Trigonal WSn2S2Se4 from first principles

WSn2S2Se4 was derived from TiSn2S2Se4 (P-3m1; itself made from SnSe2 by substitution) by replacing Ti by W.

The geometry is from rVV10 (our DFT code, 420 eV cutoff) under symmetry constraints. Values from r2SCAN+rVV10 (our DFT code) follow a separate relaxation.

Computing times, on virtual CPUs of a shared AMD EPYC server
Method | k-points | One run
rVV10 (our DFT code) | 9×9×2 | 26 s on 1 CPU
r2SCAN+rVV10 (our DFT code) | 9×9×2 | 30 s on 1 CPU
TASK (VASP) | 9×9×2 | not given
HSEsol (our DFT code) | 5×5×1 | 48 s on 1 CPU
HSE06 (our DFT code) | 9×9×2 | 46 s on 6 CPUs
One run is the wall time to compute the 9-atom cell from scratch, at fixed geometry with those k-points, plus any analysis of its bands, orbitals and charges, which differs between methods.

A machine-learned potential finds that this structure, once disturbed, distorts and gains at least 58 meV per atom. The formation energy's elemental references include the S8 molecule. The density of states is a broadened average over interpolated bands, and can be 20% or more from the value at the Fermi level itself. The geometry comes from the rVV10 functional, which tends to make lattice constants too large, by up to about 3%.

The crystal is trigonal (P-3m1). Its primitive cell in POSCAR format:
WSn2S2Se4
1.0
3.7123 0 0
-1.8561 3.2149 0
0 0 18.1118
S W Se Sn
2 1 4 2
Direct
0.6667 0.3333 0.2394
0.3333 0.6667 0.7605
0 0 0
0.3333 0.6667 0.0845
0.6667 0.3333 0.5844
0.3333 0.6667 0.4156
0.6667 0.3333 0.9155
0 0 0.3233
0 0 0.6767

At 0 K, rVV10 finds no imaginary vibration at the zone centre.

Property | Method and value
Formation energy (eV/atom) | rVV10 gives −0.274, r2SCAN+rVV10 gives −0.389
Volume per atom (Å³) | rVV10 gives 24.02, r2SCAN+rVV10 gives 23.30
Bulk modulus (GPa) | rVV10 gives 39, r2SCAN+rVV10 gives 38
Density of states at E_F (states/eV per atom) | rVV10 gives 0.24, r2SCAN+rVV10 gives 0.19
Shear modulus (GPa) | rVV10 gives 21, r2SCAN+rVV10 gives 24
Highest phonon at Γ (cm⁻¹) | rVV10 gives 313, r2SCAN+rVV10 gives 344

It has no band gap in rVV10. It has none in HSE06 either.